Relaxed structures: BaNb2O6

Films of BaNb2O6 with (100) faces were cut to different thicknesses. Each has the bulk's composition, and bare surfaces. The in-plane lattice was held at the bulk's, and all atoms relaxed.

BaNb2O6 (Pbam), relaxed in r2SCAN+D3(BJ)-ATM:
{"group": "Pbam", "cell": {"a": 6.121, "b": 10.414, "c": 3.893}, "sites": [["Ba", "2a", 0, 0, 0], ["Nb", "4h", 0.0462, 0.3481, 0.5], ["O", "4g", 0.0935, 0.3473, 0], ["O", "4h", 0.1124, 0.8059, 0.5], ["O", "4h", 0.1953, 0.5401, 0.5]]}

The (100) surface of BaNb2O6 (Pbam), 6.1 Å film, relaxed in HSE06:
18
Lattice="10.509 0 0 0 3.8778 0 0 0 18.4309" pbc="T T F"
O 10.179 1.939 6.59
O 1.756 0 6.968
O 7.212 1.939 7.158
Nb 1.459 1.939 7.442
Ba 5.145 0 7.812
Nb 8.821 1.939 7.921
O 8.999 0 8.297
O 3.204 1.939 8.334
O 0.517 1.939 8.972
O 5.771 1.939 9.459
O 3.745 0 10.134
O 8.458 1.939 10.097
Nb 3.566 1.939 10.51
Ba 10.399 0 10.619
Nb 6.713 1.939 10.989
O 1.958 1.939 11.273
O 7.01 0 11.463
O 4.924 1.939 11.841

The (100) surface of BaNb2O6 (Pbam), 6.1 Å film, relaxed in PBEsol:
18
Lattice="10.4233 0 0 0 3.8884 0 0 0 18.4309" pbc="T T F"
O 10.094 1.944 6.562
O 1.763 0 6.951
O 7.103 1.944 7.195
Nb 1.453 1.944 7.413
Ba 5.137 0 7.852
Nb 8.747 1.944 7.934
O 8.931 0 8.281
O 3.184 1.944 8.359
O 0.493 1.944 8.954
O 5.705 1.944 9.477
O 8.396 1.944 10.072
O 3.72 0 10.15
Nb 3.536 1.944 10.497
Ba 10.348 0 10.579
Nb 6.665 1.944 11.018
O 1.892 1.944 11.235
O 6.974 0 11.48
O 4.882 1.944 11.869

The (100) surface of BaNb2O6 (Pbam), 6.1 Å film, relaxed in r2SCAN:
18
Lattice="10.4696 0 0 0 3.8978 0 0 0 18.4309" pbc="T T F"
O 10.126 1.949 6.564
O 1.761 0 6.939
O 7.152 1.949 7.157
Nb 1.466 1.949 7.415
Ba 5.166 0 7.808
Nb 8.783 1.949 7.917
O 8.947 0 8.291
O 3.203 1.949 8.328
O 0.51 1.949 8.953
O 5.745 1.949 9.478
O 3.712 0 10.14
O 8.437 1.949 10.103
Nb 3.548 1.949 10.514
Ba 10.4 0 10.623
Nb 6.701 1.949 11.015
O 1.917 1.949 11.274
O 6.995 0 11.492
O 4.891 1.949 11.867

The (100) surface of BaNb2O6 (Pbam), 6.1 Å film, relaxed in r2SCAN+D3(BJ)-ATM:
18
Lattice="10.4136 0 0 0 3.8933 0 0 0 18.4309" pbc="T T F"
O 10.07 1.947 6.556
O 1.766 0 6.931
O 7.101 1.947 7.153
Nb 1.466 1.947 7.41
Ba 5.135 0 7.807
Nb 8.733 1.947 7.912
O 8.891 0 8.288
O 3.192 1.947 8.33
O 0.508 1.947 8.945
O 5.715 1.947 9.486
O 3.684 0 10.143
O 8.399 1.947 10.101
Nb 3.526 1.947 10.519
Ba 10.342 0 10.624
Nb 6.673 1.947 11.02
O 1.894 1.947 11.278
O 6.972 0 11.5
O 4.863 1.947 11.875

The (100) surface of BaNb2O6 (Pbam), 9.1 Å film, relaxed in HSE06:
27
Lattice="10.509 0 0 0 3.8778 0 0 0 21.4649" pbc="T T F"
O 10.249 1.939 6.584
O 1.802 0 6.996
O 7.249 1.939 7.157
Nb 1.512 1.939 7.452
Ba 5.373 0 7.883
Nb 8.876 1.939 7.898
O 9.024 0 8.255
O 3.283 1.939 8.34
O 0.598 1.939 8.989
O 5.665 1.939 9.576
O 8.408 1.939 10.001
O 3.678 0 10.168
Nb 3.638 1.939 10.404
Ba 0 0 10.732
Nb 6.871 1.939 11.061
O 6.831 0 11.297
O 2.101 1.939 11.464
O 4.844 1.939 11.889
O 9.911 1.939 12.476
O 7.227 1.939 13.125
O 1.485 0 13.21
Ba 5.137 0 13.582
Nb 1.634 1.939 13.567
Nb 8.997 1.939 14.013
O 3.26 1.939 14.308
O 8.707 0 14.469
O 0.26 1.939 14.881

The (100) surface of BaNb2O6 (Pbam), 9.1 Å film, relaxed in PBEsol:
27
Lattice="10.4233 0 0 0 3.8884 0 0 0 21.4649" pbc="T T F"
O 10.162 1.944 6.574
O 1.792 0 6.999
O 7.16 1.944 7.194
Nb 1.505 1.944 7.443
Ba 5.36 0 7.911
Nb 8.808 1.944 7.928
O 8.957 0 8.271
O 3.295 1.944 8.319
O 0.594 1.944 9.002
O 5.623 1.944 9.582
O 8.368 1.944 10.012
O 3.633 0 10.15
Nb 3.603 1.944 10.372
Ba 0 0 10.732
Nb 6.82 1.944 11.093
O 6.791 0 11.315
O 2.055 1.944 11.453
O 4.801 1.944 11.883
O 9.829 1.944 12.463
O 7.129 1.944 13.146
O 1.466 0 13.194
Nb 1.615 1.944 13.537
Ba 5.064 0 13.554
Nb 8.918 1.944 14.022
O 3.264 1.944 14.271
O 8.631 0 14.466
O 0.261 1.944 14.891

The (100) surface of BaNb2O6 (Pbam), 9.1 Å film, relaxed in r2SCAN:
27
Lattice="10.4696 0 0 0 3.8978 0 0 0 21.4649" pbc="T T F"
O 10.214 1.949 6.553
O 1.819 0 6.967
O 7.206 1.949 7.145
Nb 1.527 1.949 7.424
Ba 5.358 0 7.866
Nb 8.847 1.949 7.888
O 8.99 0 8.242
O 3.303 1.949 8.313
O 0.611 1.949 8.976
O 5.654 1.949 9.576
O 8.406 1.949 10
O 3.637 0 10.157
Nb 3.612 1.949 10.396
Ba 0 0 10.732
Nb 6.857 1.949 11.069
O 6.833 0 11.308
O 2.064 1.949 11.465
O 4.815 1.949 11.888
O 9.859 1.949 12.489
O 1.479 0 13.222
O 7.166 1.949 13.152
Ba 5.112 0 13.599
Nb 1.623 1.949 13.577
Nb 8.942 1.949 14.041
O 3.264 1.949 14.32
O 8.65 0 14.497
O 0.256 1.949 14.912

The (100) surface of BaNb2O6 (Pbam), 9.1 Å film, relaxed in r2SCAN+D3(BJ)-ATM:
27
Lattice="10.4136 0 0 0 3.8933 0 0 0 21.4649" pbc="T T F"
O 10.162 1.947 6.551
O 1.826 0 6.959
O 7.161 1.947 7.145
Nb 1.53 1.947 7.418
Ba 5.325 0 7.86
Nb 8.8 1.947 7.89
O 8.944 0 8.244
O 3.303 1.947 8.304
O 0.62 1.947 8.973
O 5.627 1.947 9.581
O 8.37 1.947 9.996
O 3.596 0 10.149
Nb 3.588 1.947 10.393
Ba 0 0 10.732
Nb 6.826 1.947 11.072
O 6.817 0 11.316
O 2.043 1.947 11.469
O 4.787 1.947 11.884
O 9.793 1.947 12.492
O 1.469 0 13.221
O 7.111 1.947 13.161
Ba 5.089 0 13.605
Nb 1.614 1.947 13.575
Nb 8.884 1.947 14.047
O 3.253 1.947 14.32
O 8.588 0 14.506
O 0.252 1.947 14.914

The (100) surface of BaNb2O6 (Pbam), 12.1 Å film, relaxed in HSE06:
36
Lattice="10.509 0 0 0 3.8778 0 0 0 24.4989" pbc="T T F"
O 10.209 1.939 6.585
O 1.754 0 7.019
O 7.215 1.939 7.136
Nb 1.475 1.939 7.48
Ba 5.319 0 7.841
Nb 8.84 1.939 7.884
O 8.97 0 8.258
O 3.254 1.939 8.33
O 0.553 1.939 9.008
O 5.638 1.939 9.534
O 8.393 1.939 10.008
O 3.674 0 10.151
Nb 3.631 1.939 10.403
Ba 10.356 0 10.779
Nb 6.825 1.939 11.016
O 6.822 0 11.267
O 2.082 1.939 11.45
O 4.827 1.939 11.881
O 10.082 1.939 12.618
O 7.336 1.939 13.049
O 1.568 0 13.232
Nb 1.57 1.939 13.483
Ba 5.102 0 13.719
Nb 8.886 1.939 14.096
O 8.928 0 14.348
O 3.138 1.939 14.491
O 0.384 1.939 14.965
O 5.808 1.939 15.491
O 3.715 0 16.241
O 8.509 1.939 16.169
Nb 3.585 1.939 16.615
Ba 0.064 0 16.658
Nb 6.729 1.939 17.019
O 1.96 1.939 17.363
O 7.008 0 17.48
O 4.955 1.939 17.914

The (100) surface of BaNb2O6 (Pbam), 12.1 Å film, relaxed in PBEsol:
36
Lattice="10.4233 0 0 0 3.8884 0 0 0 24.4989" pbc="T T F"
O 10.117 1.944 6.577
O 1.738 0 7.026
O 7.121 1.944 7.183
Nb 1.46 1.944 7.475
Ba 5.307 0 7.879
Nb 8.771 1.944 7.921
O 8.899 0 8.282
O 3.254 1.944 8.322
O 0.531 1.944 9.019
O 5.597 1.944 9.549
O 8.348 1.944 10.028
O 3.645 0 10.142
Nb 3.602 1.944 10.381
Ba 10.269 0 10.779
Nb 6.773 1.944 11.06
O 6.786 0 11.301
O 2.023 1.944 11.416
O 4.78 1.944 11.897
O 9.992 1.944 12.602
O 7.235 1.944 13.083
O 1.574 0 13.198
Nb 1.561 1.944 13.439
Ba 5.057 0 13.719
Nb 8.814 1.944 14.118
O 8.857 0 14.356
O 3.136 1.944 14.47
O 0.385 1.944 14.95
O 5.743 1.944 15.48
O 3.687 0 16.217
O 8.465 1.944 16.176
Ba 0.095 0 16.62
Nb 3.559 1.944 16.578
Nb 6.672 1.944 17.024
O 1.91 1.944 17.316
O 6.95 0 17.473
O 4.905 1.944 17.922

The (100) surface of BaNb2O6 (Pbam), 12.1 Å film, relaxed in r2SCAN:
36
Lattice="10.4696 0 0 0 3.8978 0 0 0 24.4989" pbc="T T F"
O 10.166 1.949 6.543
O 1.765 0 6.975
O 7.167 1.949 7.123
Nb 1.484 1.949 7.438
Ba 5.302 0 7.818
Nb 8.809 1.949 7.869
O 8.936 0 8.242
O 3.265 1.949 8.293
O 0.557 1.949 8.98
O 5.619 1.949 9.529
O 8.386 1.949 10.005
O 3.627 0 10.131
Nb 3.603 1.949 10.389
Ba 10.338 0 10.768
Nb 6.809 1.949 11.017
O 6.809 0 11.271
O 2.031 1.949 11.431
O 4.787 1.949 11.881
O 10.022 1.949 12.618
O 7.266 1.949 13.068
O 1.574 0 13.228
Nb 1.574 1.949 13.482
Ba 5.103 0 13.73
Nb 8.838 1.949 14.11
O 8.862 0 14.368
O 3.151 1.949 14.494
O 0.384 1.949 14.969
O 5.792 1.949 15.519
O 8.499 1.949 16.206
O 3.701 0 16.257
Nb 3.575 1.949 16.63
Ba 0.067 0 16.681
Nb 6.719 1.949 17.061
O 1.933 1.949 17.376
O 7 0 17.524
O 4.931 1.949 17.955

The (100) surface of BaNb2O6 (Pbam), 12.1 Å film, relaxed in r2SCAN+D3(BJ)-ATM:
36
Lattice="10.4136 0 0 0 3.8933 0 0 0 24.4989" pbc="T T F"
O 10.11 1.947 6.538
O 1.768 0 6.964
O 7.122 1.947 7.126
Nb 1.485 1.947 7.429
Ba 5.273 0 7.816
Nb 8.763 1.947 7.872
O 8.887 0 8.247
O 3.26 1.947 8.285
O 0.561 1.947 8.972
O 5.588 1.947 9.535
O 8.35 1.947 10.009
O 3.586 0 10.124
Nb 3.577 1.947 10.384
Ba 10.289 0 10.767
Nb 6.775 1.947 11.024
O 6.78 0 11.278
O 2.003 1.947 11.425
O 4.752 1.947 11.88
O 9.958 1.947 12.619
O 7.21 1.947 13.074
O 1.573 0 13.221
Nb 1.568 1.947 13.475
Ba 5.083 0 13.732
Nb 8.784 1.947 14.115
O 8.793 0 14.375
O 3.143 1.947 14.49
O 0.381 1.947 14.963
O 5.767 1.947 15.526
O 8.467 1.947 16.214
O 3.68 0 16.252
Nb 3.557 1.947 16.627
Ba 0.066 0 16.683
Nb 6.692 1.947 17.069
O 1.915 1.947 17.373
O 6.975 0 17.535
O 4.903 1.947 17.961
